Relaxed structures: In5PAs4

In In5PAs4, every In atom was replaced by Al or Ga. Each began in the structure of In5PAs4, and the atoms and the lattice relaxed within its symmetry.

In5PAs4 (R-3m), unstable to distortion according to a learned potential, relaxed in PBEsol (VASP):
{"group": "R-3m", "cell": {"a": 3.948, "c": 49.226}, "sites": [["As", "6c", 0, 0, 0.2004], ["As", "6c", 0, 0, 0.399], ["In", "3b", 0, 0, 0.5], ["In", "6c", 0, 0, 0.099], ["In", "6c", 0, 0, 0.3023], ["P", "3a", 0, 0, 0]]}

Al5PAs4 (R-3m), relaxed in PBEsol (VASP):
{"group": "R-3m", "cell": {"a": 3.673, "c": 45.401}, "sites": [["Al", "3b", 0, 0, 0.5], ["Al", "6c", 0, 0, 0.0989], ["Al", "6c", 0, 0, 0.3025], ["As", "6c", 0, 0, 0.2005], ["As", "6c", 0, 0, 0.3988], ["P", "3a", 0, 0, 0]]}

Ga5PAs4 (R-3m), relaxed in PBEsol (VASP):
{"group": "R-3m", "cell": {"a": 3.707, "c": 45.903}, "sites": [["As", "6c", 0, 0, 0.2005], ["As", "6c", 0, 0, 0.399], ["Ga", "3b", 0, 0, 0.5], ["Ga", "6c", 0, 0, 0.0986], ["Ga", "6c", 0, 0, 0.303], ["P", "3a", 0, 0, 0]]}

Ga5PAs4 (R-3m), held on the lattice of In5PAs4, relaxed in r2SCAN (VASP):
{"group": "R-3m", "cell": {"a": 3.978, "c": 49.317}, "sites": [["As", "6c", 0, 0, 0.1942], ["As", "6c", 0, 0, 0.4077], ["Ga", "3b", 0, 0, 0.5], ["Ga", "6c", 0, 0, 0.0943], ["Ga", "6c", 0, 0, 0.3069], ["P", "3a", 0, 0, 0]]}

Ga5PAs4 (R-3m), held on the lattice of In5PAs4, relaxed in PBEsol (VASP):
{"group": "R-3m", "cell": {"a": 3.948, "c": 49.228}, "sites": [["As", "6c", 0, 0, 0.1979], ["As", "6c", 0, 0, 0.4047], ["Ga", "3b", 0, 0, 0.5], ["Ga", "6c", 0, 0, 0.0974], ["Ga", "6c", 0, 0, 0.3054], ["P", "3a", 0, 0, 0]]}
